Relaxed structures: ZnWO4

In ZnWO4, one W atom in 4 was replaced by Ti, Mo or Hf. All runs used one cell of 24 atoms, in which the atoms and the lattice relaxed.

ZnWO4 (P2/c), relaxed in r2SCAN+D3(BJ)-ATM (our DFT code):
{"group": "P2/c", "cell": {"a": 4.665, "b": 5.708, "c": 4.906, "beta": 90.52}, "sites": [["O", "4g", 0.2435, 0.1233, 0.0969], ["O", "4g", 0.2827, 0.3941, 0.5638], ["W", "2f", 0.5, 0.3168, 0.25], ["Zn", "2e", 0, 0.179, 0.75]]}

ZnWO4 (P2/c), relaxed in HISS (our DFT code):
{"group": "P2/c", "cell": {"a": 4.671, "b": 5.705, "c": 4.892, "beta": 90.71}, "sites": [["O", "4g", 0.2459, 0.1266, 0.0983], ["O", "4g", 0.2858, 0.3947, 0.5627], ["W", "2f", 0.5, 0.3178, 0.25], ["Zn", "2e", 0, 0.1825, 0.75]]}

ZnWO4 (P2/c), relaxed in AM05 (SIESTA):
{"group": "P2/c", "cell": {"a": 4.691, "b": 5.733, "c": 4.922, "beta": 90.76}, "sites": [["O", "4g", 0.2429, 0.123, 0.0968], ["O", "4g", 0.2836, 0.396, 0.5641], ["W", "2f", 0.5, 0.3186, 0.25], ["Zn", "2e", 0, 0.1805, 0.75]]}

Ti substituting for W in ZnWO4 (P2/c), 1 in 4, spin-polarized, relaxed in r2SCAN (our DFT code):
24
Lattice="-4.5727 0 -4.9523 4.6739 0 -4.9511 4.6233 -5.7113 0.0006" pbc="T T T"
W 2.429 -3.873 -8.711
Zn 0.089 -1.003 -8.665
O 3.576 -5.003 -7.909
O 3.394 -2.232 -7.758
O 1.393 -3.455 -7.111
O 1.172 -0.719 -6.915
Zn 4.617 -4.756 -6.171
W 2.375 -1.84 -6.189
O 3.577 -0.719 -5.464
O -1.045 -0.712 -5.369
O -1.218 -3.497 -5.272
O 3.357 -3.455 -5.268
O 1.356 -2.232 -4.621
O 6.002 -2.21 -4.566
O 1.174 -5.003 -4.47
O 5.786 -4.967 -4.487
W 2.321 -3.873 -3.668
Zn 0.038 -0.99 -3.714
O 3.536 -4.967 -2.939
O 3.321 -2.21 -2.86
O 1.294 -3.497 -2.155
O 1.121 -0.712 -2.059
Zn 4.705 -4.756 -1.255
Ti 2.324 -1.853 -1.238

Ti substituting for W in ZnWO4 (P2/c), 1 in 4, spin-polarized, relaxed in PBEsol (our DFT code):
24
Lattice="-4.5574 0 -4.9289 4.6708 0 -4.9391 4.6141 -5.6876 -0.0051" pbc="T T T"
W 2.419 -3.835 -8.71
Zn 0.099 -1.018 -8.635
O 3.581 -4.972 -7.895
O 3.415 -2.229 -7.729
O 1.407 -3.447 -7.085
O 1.184 -0.72 -6.919
Zn 4.605 -4.746 -6.17
W 2.378 -1.843 -6.17
O -1.021 -0.687 -5.358
O 3.572 -0.72 -5.421
O -1.196 -3.48 -5.272
O 3.349 -3.447 -5.255
O 1.341 -2.229 -4.611
O 6.002 -2.224 -4.561
O 5.772 -4.964 -4.496
O 1.175 -4.972 -4.445
Zn 0.043 -0.971 -3.701
W 2.337 -3.835 -3.63
O 3.541 -4.964 -2.915
O 3.312 -2.224 -2.85
O 1.281 -3.48 -2.129
O 1.107 -0.687 -2.043
Zn 4.708 -4.746 -1.241
Ti 2.321 -1.808 -1.236

Ti substituting for W in ZnWO4 (P2/c), 1 in 4, spin-polarized, relaxed in r2SCAN+D3(BJ)-ATM (our DFT code):
24
Lattice="-4.5633 0 -4.9458 4.6601 0 -4.9406 4.6117 -5.693 0.0026" pbc="T T T"
W 2.416 -3.859 -8.699
Zn 0.085 -1.001 -8.651
O 3.563 -4.99 -7.895
O 3.388 -2.226 -7.742
O 1.385 -3.444 -7.098
O 1.167 -0.713 -6.906
Zn 4.602 -4.743 -6.163
W 2.366 -1.833 -6.178
O -1.043 -0.702 -5.36
O 3.566 -0.713 -5.449
O -1.212 -3.485 -5.267
O 3.348 -3.444 -5.258
O 1.344 -2.226 -4.613
O 5.983 -2.208 -4.557
O 1.17 -4.99 -4.46
O 5.769 -4.958 -4.48
W 2.317 -3.859 -3.657
Zn 0.036 -0.982 -3.707
O 3.527 -4.958 -2.93
O 3.313 -2.208 -2.853
O 1.285 -3.485 -2.148
O 1.116 -0.702 -2.055
Zn 4.694 -4.743 -1.247
Ti 2.318 -1.845 -1.235

Ti substituting for W in ZnWO4 (P2/c), 1 in 4, spin-polarized, relaxed in HSE06 (our DFT code):
24
Lattice="-4.6425 0 -4.9951 4.6995 0 -4.9516 4.671 -5.7466 0.0218" pbc="T T T"
W 2.337 -3.869 -8.687
Zn 0.05 -1.044 -8.703
O 3.528 -4.989 -7.959
O 3.377 -2.244 -7.748
O 1.365 -3.463 -7.116
O 1.152 -0.724 -6.919
Zn 4.661 -4.724 -6.237
W 2.371 -1.816 -6.206
O -1.039 -0.717 -5.483
O 3.59 -0.724 -5.493
O -1.278 -3.5 -5.294
O 3.378 -3.463 -5.295
O 1.365 -2.244 -4.664
O 6.059 -2.231 -4.583
O 1.215 -4.989 -4.452
O 5.831 -4.987 -4.442
W 2.405 -3.869 -3.725
Zn 0.021 -1.049 -3.73
O 3.554 -4.987 -2.975
O 3.326 -2.231 -2.834
O 1.32 -3.5 -2.166
O 1.081 -0.717 -1.977
Zn 4.724 -4.724 -1.179
Ti 2.343 -2.156 -1.232

Mo substituting for W in ZnWO4 (P2/c), 1 in 4, relaxed in r2SCAN (our DFT code):
24
Lattice="-4.6286 0 -4.9083 4.7214 0 -4.8973 4.675 -5.7276 0.0055" pbc="T T T"
W 2.428 -3.916 -8.588
Zn 0.081 -1.028 -8.58
O 3.605 -5.024 -7.817
O 3.425 -2.258 -7.666
O 1.393 -3.467 -7.044
O 1.202 -0.715 -6.877
Zn 4.736 -4.68 -6.121
W 2.396 -1.82 -6.126
O -1.091 -0.713 -5.376
O 3.59 -0.715 -5.375
O -1.265 -3.478 -5.209
O 3.398 -3.467 -5.207
O 1.366 -2.258 -4.585
O 6.049 -2.259 -4.594
O 1.186 -5.024 -4.434
O 5.856 -5.022 -4.422
W 2.364 -3.916 -3.663
Zn 0.035 -1.033 -3.677
O 3.564 -5.022 -2.922
O 3.37 -2.259 -2.749
O 1.335 -3.478 -2.145
O 1.161 -0.713 -1.978
Zn 4.684 -4.68 -1.222
Mo 2.349 -1.785 -1.223

Mo substituting for W in ZnWO4 (P2/c), 1 in 4, relaxed in PBEsol (our DFT code):
24
Lattice="-4.6177 0 -4.9024 4.7113 0 -4.8922 4.6645 -5.7159 0.0051" pbc="T T T"
W 2.422 -3.898 -8.579
Zn 0.082 -1.018 -8.57
O 3.604 -5.013 -7.81
O 3.419 -2.255 -7.666
O 1.389 -3.458 -7.028
O 1.193 -0.712 -6.868
Zn 4.725 -4.68 -6.115
W 2.391 -1.824 -6.119
O -1.085 -0.713 -5.373
O 3.588 -0.712 -5.37
O -1.263 -3.468 -5.214
O 3.393 -3.458 -5.21
O 1.362 -2.255 -4.572
O 6.035 -2.256 -4.581
O 1.178 -5.013 -4.428
O 5.837 -5.013 -4.417
W 2.36 -3.898 -3.659
Zn 0.035 -1.021 -3.673
O 3.562 -5.013 -2.919
O 3.364 -2.256 -2.755
O 1.333 -3.468 -2.132
O 1.155 -0.713 -1.973
Zn 4.674 -4.68 -1.22
Mo 2.344 -1.794 -1.222

Mo substituting for W in ZnWO4 (P2/c), 1 in 4, relaxed in r2SCAN+D3(BJ)-ATM (our DFT code):
24
Lattice="-4.621 0 -4.9041 4.7087 0 -4.8884 4.6648 -5.7108 0.0079" pbc="T T T"
W 2.418 -3.905 -8.576
Zn 0.077 -1.022 -8.568
O 3.595 -5.013 -7.805
O 3.417 -2.252 -7.656
O 1.384 -3.456 -7.033
O 1.194 -0.709 -6.867
Zn 4.722 -4.671 -6.11
W 2.387 -1.813 -6.116
O -1.091 -0.706 -5.37
O 3.58 -0.709 -5.366
O -1.263 -3.467 -5.205
O 3.391 -3.456 -5.2
O 1.358 -2.252 -4.577
O 6.031 -2.253 -4.584
O 1.18 -5.013 -4.428
O 5.84 -5.012 -4.413
W 2.357 -3.905 -3.657
Zn 0.033 -1.026 -3.672
O 3.555 -5.012 -2.916
O 3.365 -2.253 -2.745
O 1.328 -3.467 -2.14
O 1.157 -0.706 -1.975
Zn 4.673 -4.671 -1.218
Mo 2.343 -1.779 -1.22

Mo substituting for W in ZnWO4 (P2/c), 1 in 4, relaxed in HISS (our DFT code):
24
Lattice="-4.6161 0 -4.8766 4.7285 0 -4.8843 4.6723 -5.7101 -0.0038" pbc="T T T"
W 2.442 -3.898 -8.554
Zn 0.098 -1.043 -8.541
O 3.609 -4.99 -7.794
O 3.426 -2.253 -7.634
O 1.418 -3.453 -7.02
O 1.223 -0.729 -6.841
Zn 4.748 -4.639 -6.103
W 2.406 -1.818 -6.102
O -1.099 -0.735 -5.359
O 3.59 -0.729 -5.364
O -1.268 -3.466 -5.179
O 3.394 -3.453 -5.185
O 1.387 -2.253 -4.571
O 6.069 -2.256 -4.595
O 1.203 -4.99 -4.411
O 5.868 -4.992 -4.405
W 2.37 -3.898 -3.65
Zn 0.042 -1.047 -3.66
O 3.56 -4.992 -2.923
O 3.36 -2.256 -2.734
O 1.352 -3.466 -2.142
O 1.183 -0.735 -1.962
Zn 4.681 -4.639 -1.225
Mo 2.35 -1.787 -1.222

Mo substituting for W in ZnWO4 (P2/c), 1 in 4, relaxed in HSE06 (our DFT code):
24
Lattice="-4.6386 0 -4.8902 4.7567 0 -4.9028 4.6977 -5.7555 -0.0063" pbc="T T T"
W 2.46 -3.929 -8.583
Zn 0.103 -1.056 -8.569
O 3.634 -5.029 -7.819
O 3.449 -2.274 -7.658
O 1.429 -3.478 -7.046
O 1.233 -0.737 -6.867
Zn 4.776 -4.671 -6.125
W 2.423 -1.834 -6.124
O -1.099 -0.741 -5.372
O 3.612 -0.737 -5.381
O -1.271 -3.492 -5.192
O 3.416 -3.478 -5.201
O 1.396 -2.274 -4.59
O 6.104 -2.277 -4.615
O 1.211 -5.029 -4.428
O 5.903 -5.029 -4.425
W 2.385 -3.929 -3.664
Zn 0.044 -1.061 -3.672
O 3.581 -5.029 -2.932
O 3.38 -2.277 -2.742
O 1.36 -3.492 -2.153
O 1.188 -0.741 -1.972
Zn 4.708 -4.671 -1.232
Mo 2.364 -1.803 -1.227

Hf substituting for W in ZnWO4 (P2/c), 1 in 4, relaxed in r2SCAN (our DFT code):
24
Lattice="-4.6458 0 -4.9958 4.7052 0 -4.9541 4.6755 -5.7043 0.0208" pbc="T T T"
W 2.388 -3.875 -8.705
Zn 0.052 -1.03 -8.706
O 3.573 -5.017 -7.913
O 3.416 -2.236 -7.755
O 1.395 -3.471 -7.113
O 1.196 -0.722 -6.986
Zn 4.686 -4.748 -6.21
W 2.375 -1.824 -6.208
O 3.554 -0.722 -5.431
O -0.939 -0.607 -5.362
O -1.251 -3.506 -5.276
O 3.355 -3.471 -5.304
O 1.333 -2.236 -4.661
O 1.177 -5.017 -4.504
O 5.865 -4.976 -4.488
O 6.028 -2.276 -4.494
W 2.362 -3.875 -3.711
Zn 0.022 -0.952 -3.731
O 3.531 -4.976 -2.933
O 3.367 -2.276 -2.927
O 1.295 -3.506 -2.187
O 0.984 -0.607 -2.1
Zn 4.71 -4.748 -1.211
Hf 2.345 -1.778 -1.233

Hf substituting for W in ZnWO4 (P2/c), 1 in 4, relaxed in PBEsol (our DFT code):
24
Lattice="-4.6365 0 -4.9892 4.6974 0 -4.9491 4.6669 -5.6991 0.0201" pbc="T T T"
W 2.389 -3.861 -8.699
Zn 0.053 -1.02 -8.696
O 3.573 -5.013 -7.906
O 3.413 -2.239 -7.754
O 1.393 -3.468 -7.099
O 1.188 -0.725 -6.978
Zn 4.679 -4.747 -6.202
W 2.372 -1.835 -6.201
O 3.555 -0.725 -5.425
O -0.94 -0.606 -5.356
O -1.245 -3.502 -5.28
O 3.35 -3.468 -5.304
O 1.33 -2.239 -4.649
O 1.17 -5.013 -4.497
O 5.851 -4.971 -4.485
O 6.018 -2.273 -4.487
W 2.354 -3.861 -3.704
Zn 0.023 -0.948 -3.727
O 3.528 -4.971 -2.928
O 3.361 -2.273 -2.926
O 1.291 -3.502 -2.174
O 0.986 -0.606 -2.098
Zn 4.701 -4.747 -1.212
Hf 2.341 -1.777 -1.232

Hf substituting for W in ZnWO4 (P2/c), 1 in 4, relaxed in r2SCAN+D3(BJ)-ATM (our DFT code):
24
Lattice="-4.6413 0 -4.9911 4.6921 0 -4.9414 4.6667 -5.6863 0.0248" pbc="T T T"
W 2.376 -3.864 -8.688
Zn 0.044 -1.022 -8.691
O 3.56 -5.006 -7.895
O 3.406 -2.23 -7.74
O 1.383 -3.46 -7.097
O 1.188 -0.715 -6.974
Zn 4.674 -4.732 -6.197
W 2.365 -1.817 -6.195
O 3.542 -0.715 -5.417
O -0.94 -0.603 -5.354
O -1.25 -3.494 -5.27
O 3.347 -3.46 -5.294
O 1.324 -2.23 -4.651
O 1.17 -5.006 -4.496
O 5.85 -4.965 -4.476
O 6.011 -2.27 -4.48
W 2.355 -3.864 -3.703
Zn 0.019 -0.949 -3.725
O 3.522 -4.965 -2.924
O 3.36 -2.27 -2.92
O 1.288 -3.494 -2.18
O 0.978 -0.603 -2.095
Zn 4.698 -4.732 -1.203
Hf 2.34 -1.771 -1.229

Hf substituting for W in ZnWO4 (P2/c), 1 in 4, relaxed in HISS (our DFT code):
24
Lattice="-4.6491 0 -4.9607 4.7257 0 -4.9352 4.6874 -5.6781 0.0127" pbc="T T T"
W 2.399 -3.859 -8.668
Zn 0.067 -1.064 -8.659
O 3.56 -4.976 -7.852
O 3.436 -2.196 -7.725
O 1.44 -3.437 -7.081
O 1.225 -0.718 -6.946
Zn 4.706 -4.685 -6.19
W 2.392 -1.799 -6.179
O 3.558 -0.718 -5.411
O 3.343 -3.437 -5.277
O -0.893 -0.649 -5.308
O -1.262 -3.498 -5.228
O 1.347 -2.196 -4.632
O 1.223 -4.976 -4.505
O 5.88 -4.962 -4.452
O 6.065 -2.278 -4.482
W 2.384 -3.859 -3.689
Zn 0.029 -0.938 -3.711
O 3.552 -4.962 -2.945
O 3.367 -2.278 -2.914
O 1.319 -3.498 -2.194
O 0.95 -0.649 -2.114
Zn 4.726 -4.685 -1.206
Hf 2.353 -1.818 -1.231

Hf substituting for W in ZnWO4 (P2/c), 1 in 4, relaxed in HSE06 (our DFT code):
24
Lattice="-4.6544 0 -4.9796 4.7482 0 -4.9699 4.7013 -5.733 0.0049" pbc="T T T"
W 2.436 -3.893 -8.712
Zn 0.082 -1.068 -8.706
O 3.605 -5.025 -7.92
O 3.447 -2.237 -7.768
O 1.448 -3.474 -7.123
O 1.235 -0.737 -6.98
Zn 4.729 -4.751 -6.22
W 2.409 -1.831 -6.216
O 3.584 -0.737 -5.452
O -0.921 -0.633 -5.356
O -1.257 -3.526 -5.254
O 3.37 -3.474 -5.309
O 1.372 -2.237 -4.664
O 1.214 -5.025 -4.512
O 5.912 -4.991 -4.487
O 6.084 -2.299 -4.522
W 2.383 -3.893 -3.72
Zn 0.035 -0.951 -3.731
O 3.561 -4.991 -2.965
O 3.389 -2.299 -2.931
O 1.327 -3.526 -2.208
O 0.992 -0.633 -2.106
Zn 4.744 -4.751 -1.232
Hf 2.362 -1.813 -1.241

Hf substituting for W in ZnWO4 (P2/c), 1 in 4, relaxed in AM05 (SIESTA):
24
Lattice="-4.652 0 -5.0013 4.7285 0 -4.9753 4.6902 -5.7273 0.013" pbc="T T T"
W 2.419 -3.88 -8.742
Zn 0.067 -1.036 -8.73
O 3.602 -5.039 -7.947
O 3.436 -2.26 -7.784
O 1.416 -3.475 -7.134
O 1.204 -0.727 -7.003
Zn 4.701 -4.757 -6.227
W 2.393 -1.845 -6.229
O 3.582 -0.727 -5.454
O -0.951 -0.611 -5.389
O -1.246 -3.507 -5.293
O 3.369 -3.475 -5.323
O 1.35 -2.26 -4.674
O 1.184 -5.039 -4.511
O 5.89 -5 -4.51
O 6.06 -2.292 -4.522
W 2.367 -3.88 -3.716
Zn 0.029 -0.962 -3.741
O 3.548 -5 -2.947
O 3.378 -2.292 -2.935
O 1.303 -3.507 -2.19
O 1.008 -0.611 -2.094
Zn 4.737 -4.757 -1.229
Hf 2.355 -1.791 -1.241
